Crystal record: C10H8Br2F2Sb2Pt (P-1)

C10H8Br2F2Sb2Pt was built from C10H8Br2Cl2N2Pt (P-1) by replacing N by Sb, then replacing Cl by F.

Structure relaxed by r2SCAN+D3(BJ) in our DFT code. Also run on that structure: the hybrid HSE06+D3(BJ) (our DFT code). Relaxed separately: rVV10 (our DFT code).

Computing times, on virtual CPUs of a shared AMD EPYC server
Method | k-points | One run
r2SCAN+D3(BJ) (our DFT code) | 8×4×3 | 3.2 min on 1 CPU
r2SCAN+D3(BJ) (VASP) | 8×4×3 | not given
rVV10 (our DFT code) | 8×4×3 | 1.8 min on 1 CPU
r2SCAN (our DFT code) | 8×4×3 | 1.9 min on 1 CPU
HSE06+D3(BJ) (our DFT code) | 8×4×3 | 2 min on 6 CPUs
HSE03+SOC (our DFT code) | 4×2×2 | 8.1 min on 4 CPUs
One run is the wall time to compute the 25-atom cell from scratch, at fixed geometry with those k-points, plus any analysis of its bands, orbitals and charges, which differs between methods.

Spin-orbit coupling is left out of the properties listed below, though the crystal holds Pt and Sb. The formation energy's elemental references include the Br2 molecule and diamond-cubic C.

data_C10H8Br2F2Sb2Pt
_symmetry_space_group_name_H-M 'P-1'
_symmetry_Int_Tables_number 2
_cell_length_a 3.945
_cell_length_b 8.773
_cell_length_c 9.813
_cell_angle_alpha 93.02
_cell_angle_beta 90.94
_cell_angle_gamma 96.2
loop_
_atom_site_label
_atom_site_fract_x
_atom_site_fract_y
_atom_site_fract_z
H1 0.359 0.0141 0.6066
H2 0.2872 0.4953 0.5955
H3 0.457 0.4189 0.1922
H4 0.2632 0.5792 0.0194
C1 0.409 0.125 0.6604
C2 0.3307 0.2565 0.6034
C3 0.3696 0.408 0.6582
C4 0.4861 0.5427 0.2137
C5 0.3708 0.6313 0.1148
Sb1 0.4386 0.8642 0.1389
F1 0.9691 0.1817 0.1278
Br1 0.1523 0.2308 0.4185
Pt1 0 0 0

At 0 K, rVV10 finds no imaginary vibration at the zone centre.

Property | r2SCAN+D3(BJ) | HSE06+D3(BJ) | rVV10
Band gap (eV) | 0.44 | 0.70 | 0.19
Formation energy (eV/atom) | −0.059 | n/a | −0.085
Volume per atom (Å³) | 13.48 | n/a | 13.61
Bulk modulus (GPa) | n/a | n/a | 17
Shear modulus (GPa) | n/a | n/a | 6

In r2SCAN+D3(BJ) the gap is direct.